Crystal record: HfYB4 (Pmmm)

HfYB4 was derived from HfZrB4 (Pmmm) by replacing Zr by Y.

Method
We optimised the atoms and lattice with plane-wave r2SCAN in our DFT code, keeping the symmetry. For comparison we relaxed it with the hybrid HSE06 (our DFT code).

Computing times, on virtual CPUs of a shared AMD EPYC server
Method | k-points | One run
r2SCAN (our DFT code) | 11×10×6 | 27 s on 1 CPU
r2SCAN+SOC (our DFT code) | 11×10×6 | 63 s on 1 CPU
mBEEF (VASP) | 11×10×6 | not given
HSE06 (our DFT code) | 9×8×5 | 41 s on 2 CPUs
One run is the wall time to compute the 6-atom cell from scratch, at fixed geometry with those k-points, plus any analysis of its bands, orbitals and charges, which differs between methods.

The plasma energy is the unscreened one, from the bands' slopes on the Fermi surface, which was sampled on a fine grid of its own, and not on the k-mesh. It is not the plasmon's energy, which is shifted by transitions between bands. Among metals that have been measured, Drude fits to optical data mostly come within 10% of such values for simple and noble metals. They are up to about 40% lower for transition metals and their compounds, and lower still for strongly correlated ones. The mean over directions is a root mean square. Spin-orbit coupling can matter with Hf: in tests on metals with 5d elements, it lowered the plasma energy by 5% typically and 17% at most. The resistivity is only the part that phonons cause in a perfect, ordered crystal, by the Boltzmann equation with harmonic phonons and no thermal expansion. In tests, half of 74 compounds measured 1.1 to 2 times r2SCAN's value, or 1.2 to 2.1 times PBEsol's, in part from their defects. A quarter measured more, carbides often several times as much, and a few about a third less than was computed. Spin-orbit coupling is left out, and can matter with Hf: in tests with Ta, W, Re, Ir and Pt, leaving it out put the resistivity 4 to 36% low. The mean over directions is the inverse of the mean conductivity, and is near a polycrystal's value. HSE06 tends to make a metal's bands too wide and its moments too large, so a GGA is often nearer to measurement.

Structure
data_HfYB4
_symmetry_space_group_name_H-M 'Pmmm'
_symmetry_Int_Tables_number 47
_cell_length_a 3.205
_cell_length_b 3.652
_cell_length_c 5.617
_cell_angle_alpha 90
_cell_angle_beta 90
_cell_angle_gamma 90
loop_
_atom_site_label
_atom_site_fract_x
_atom_site_fract_y
_atom_site_fract_z
B1 0 0.5 0.32
B2 0.5 0.5 0.1593
Y1 0.5 0 0.5
Hf1 0 0 0

Properties
Property | Method and value
Formation energy (eV/atom) | r2SCAN gives −0.830, HSE06 gives −0.836
Volume per atom (Å³) | r2SCAN gives 10.96, HSE06 gives 10.88
Resistivity from phonons at 300 K (mean over directions), in μΩ cm | r2SCAN gives 10.64
Drude plasma energy (mean over directions), in eV | r2SCAN gives 4.92

It has no band gap in r2SCAN, and the states at the Fermi level are mainly Y d and Hf d. It has none in HSE06 either.

Stability
At 0 K, r2SCAN finds no imaginary vibration in a supercell of 192 atoms.